Relaxed structures: Zr2Co2In

A uniaxial stress strained Zr2Co2In along [100]. Positive strain is tensile. Indices refer to the conventional cell of the ordered crystal (P4/mbm). The atoms and the rest of the lattice relaxed, so that the only stress is the imposed one.

Zr2Co2In (P4/mbm), -3% uniaxial strain along [100], relaxed in PBEsol (VASP):
{"group": "Pbam", "cell": {"a": 6.882, "b": 7.166, "c": 3.303}, "sites": [["Co", "4g", 0.125, 0.6283, 0], ["In", "2a", 0, 0, 0], ["Zr", "4h", 0.1671, 0.3292, 0.5]]}

Zr2Co2In (P4/mbm), -1.5% uniaxial strain along [100], relaxed in PBEsol (VASP):
{"group": "Pbam", "cell": {"a": 6.988, "b": 7.13, "c": 3.281}, "sites": [["Co", "4g", 0.1264, 0.6276, 0], ["In", "2a", 0, 0, 0], ["Zr", "4h", 0.1673, 0.3309, 0.5]]}

Zr2Co2In (P4/mbm), +1.5% uniaxial strain along [100], relaxed in PBEsol (VASP):
{"group": "Pbam", "cell": {"a": 7.06, "b": 7.201, "c": 3.242}, "sites": [["Co", "4g", 0.127, 0.3724, 0], ["In", "2a", 0, 0, 0], ["Zr", "4h", 0.1662, 0.6682, 0.5]]}

Zr2Co2In (P4/mbm), +3% uniaxial strain along [100], relaxed in PBEsol (VASP):
{"group": "Pbam", "cell": {"a": 7.027, "b": 7.307, "c": 3.225}, "sites": [["Co", "4g", 0.1272, 0.3723, 0], ["In", "2a", 0, 0, 0], ["Zr", "4h", 0.1648, 0.6687, 0.5]]}

Zr2Co2In (P4/mbm), +3% uniaxial strain along [100], other dimensions held, relaxed in PBEsol (VASP):
{"group": "Pbam", "cell": {"a": 7.094, "b": 7.307, "c": 3.261}, "sites": [["Co", "4g", 0.1266, 0.3725, 0], ["In", "2a", 0, 0, 0], ["Zr", "4h", 0.1649, 0.668, 0.5]]}
